Crystal record: Ca2HfSnO6 (Pmm2)

Ca2HfSnO6 was built from Pb2ZrSnO6 (Pmm2; itself made from PbZrO3 by substitution) by replacing Zr by Hf, then replacing Pb by Ca.

The geometry is from PBEsol (VASP, 520 eV cutoff) under symmetry constraints. Single-point runs followed with the hybrid HSE06@PBE (GPAW) and r2SCAN (VASP). Values from the machine-learned potential MACE-MPA-0 follow a separate relaxation.

Computing times, on virtual CPUs of a shared server
Method | k-points | One run
PBEsol (VASP) | 7×5×5 | not given
r2SCAN (VASP) | 7×5×5 | not given
HSE06@PBE (GPAW) | 4×3×3 | 4 min on 4 CPUs
MACE-MPA-0 | n/a | under 1 s on 1 CPU
One run is the wall time to compute the 10-atom cell from scratch, at fixed geometry with those k-points, plus any analysis of its bands, orbitals and charges, which differs between methods.

A machine-learned potential finds that this structure, once disturbed, distorts and gains at least 130 meV per atom.

Orthorhombic, Pmm2 (No. 25), with a = 4.049 Å, b = 5.664 Å, c = 5.856 Å
O 2h (1/2, 0.267, 0.295), 1a (0, 0, 0.548), 2h (1/2, 0.233, 0.796), 1b (0, 1/2, 0.051)
Hf 1c (1/2, 0, 0.517)
Sn 1d (1/2, 1/2, 0.020)
Ca 1a (0, 0, 0.946), 1b (0, 1/2, 0.449)

Ca has 5 O at 2.33 to 2.58 Å; Hf has 6 O at 2.00 to 2.10 Å; Sn has 6 O at 2.00 to 2.08 Å.

Property | Method and value
Band gap (eV) | PBEsol gives 3.22, HSE06@PBE gives 4.98, r2SCAN gives 3.95
Formation energy (eV/atom) | PBEsol gives −2.815, MACE-MPA-0 gives −2.856
Volume per atom (Å³) | PBEsol gives 13.43, MACE-MPA-0 gives 13.88
Harmonic-mean electron mass (m_e) | PBEsol gives 0.374, r2SCAN gives 0.394

In PBEsol the gap is direct; the valence edge is mainly O p; the conduction edge is mainly Sn s and O s.

At 0 K, MACE-MPA-0 finds it unstable, with imaginary vibration at the zone centre (down to 154i cm⁻¹).